Relaxed structures: PtSi

A uniaxial stress strained PtSi along [010]. Positive strain is tensile. The atoms and the rest of the lattice relaxed, so that the only stress is the imposed one.

PtSi (Pnma), -1% uniaxial strain along [010], relaxed in PBEsol (VASP):
{"group": "Pnma", "cell": {"a": 5.603, "b": 3.572, "c": 5.936}, "sites": [["Pt", "4c", 0.0017, 0.75, 0.192], ["Si", "4c", 0.1777, 0.25, 0.4175]]}

PtSi (Pnma), -1% uniaxial strain along [010], relaxed in PBE (CP2K):
{"group": "Pnma", "cell": {"a": 5.672, "b": 3.606, "c": 6.001}, "sites": [["Pt", "4c", 0.004, 0.75, 0.1934], ["Si", "4c", 0.1789, 0.25, 0.4173]]}

PtSi (Pnma), +1% uniaxial strain along [010], relaxed in PBEsol (VASP):
{"group": "Pnma", "cell": {"a": 5.569, "b": 3.644, "c": 5.89}, "sites": [["Pt", "4c", 0.0027, 0.75, 0.1918], ["Si", "4c", 0.1771, 0.25, 0.414]]}

PtSi (Pnma), +1% uniaxial strain along [010], relaxed in PBE (CP2K):
{"group": "Pnma", "cell": {"a": 5.638, "b": 3.679, "c": 5.955}, "sites": [["Pt", "4c", 0.005, 0.75, 0.1931], ["Si", "4c", 0.1781, 0.25, 0.4139]]}

PtSi (Pnma), +2% uniaxial strain along [010], relaxed in PBEsol (VASP):
{"group": "Pnma", "cell": {"a": 5.551, "b": 3.68, "c": 5.867}, "sites": [["Pt", "4c", 0.0033, 0.75, 0.1917], ["Si", "4c", 0.1767, 0.25, 0.4122]]}

PtSi (Pnma), +2% uniaxial strain along [010], relaxed in PBE (CP2K):
{"group": "Pnma", "cell": {"a": 5.623, "b": 3.716, "c": 5.933}, "sites": [["Pt", "4c", 0.0056, 0.75, 0.193], ["Si", "4c", 0.1777, 0.25, 0.4122]]}

PtSi (Pnma), +2% uniaxial strain along [010], other dimensions held, relaxed in PBEsol (VASP):
{"group": "Pnma", "cell": {"a": 5.585, "b": 3.68, "c": 5.913}, "sites": [["Pt", "4c", 0.0047, 0.75, 0.1923], ["Si", "4c", 0.1776, 0.25, 0.4132]]}

PtSi (Pnma), +2% uniaxial strain along [010], other dimensions held, relaxed in PBE (CP2K):
{"group": "Pnma", "cell": {"a": 5.654, "b": 3.716, "c": 5.978}, "sites": [["Pt", "4c", 0.0071, 0.75, 0.1937], ["Si", "4c", 0.1787, 0.25, 0.4131]]}
